Computed properties of Hf3NbTi2C6 (C2/m)

The starting structure is that of HfTiC2 (R-3m), with 1/3 of the Ti replaced by Nb in one ordered arrangement.

Method
The geometry is from PBE (VASP, 520 eV cutoff) under symmetry constraints. Values from the machine-learned potential PET-MAD-S 1.6 follow a separate relaxation.

Computing times, on virtual CPUs of a shared server
Method | k-points | One run
PBE (VASP) | 10×10×10 | 3.1 min on 16 CPUs
PET-MAD-S 1.6 | n/a | under 1 s on 1 CPU
One run is the wall time to compute the 12-atom cell from scratch, at fixed geometry with those k-points, plus any analysis of its bands, orbitals and charges, which differs between methods.

The density of states is a broadened average over interpolated bands, and can be 20% or more from the value at the Fermi level itself. The formation energy's elemental references include diamond-cubic C. The k-mesh alone can make changes of about 3% in the density of states, so its trend here is hardly resolved.

Structure
The crystal is monoclinic (C2/m). Its primitive cell in POSCAR format:
Hf3NbTi2C6
1.0
0.6053 -3.1416 0
1.8107 0.3489 -5.2171
6.0403 2.7929 5.217
C Ti Nb Hf
6 2 1 3
Direct
0.0849 0.9091 0.1699
0.9151 0.0909 0.8301
0.7516 0.2399 0.5031
0.5832 0.4246 0.1663
0.4168 0.5754 0.8337
0.2484 0.7601 0.4969
0.6681 0.8355 0.3362
0.3319 0.1645 0.6638
0 0.5 0
0.8328 0.6671 0.6655
0.5 0 0
0.1672 0.3329 0.3345

Properties
Method | Formation energy (eV/atom) | Volume per atom (Å³) | Bulk modulus (GPa) | Density of states within 0.4 eV of E_F (states/eV per atom)
PBE | −0.897 | 11.55 | n/a | 0.20
PET-MAD-S 1.6 | −1.034 | 11.49 | 233 | n/a

It has no band gap in PBE.

Stability
At 0 K, PET-MAD-S 1.6 finds no imaginary vibration in a supercell of 24 atoms.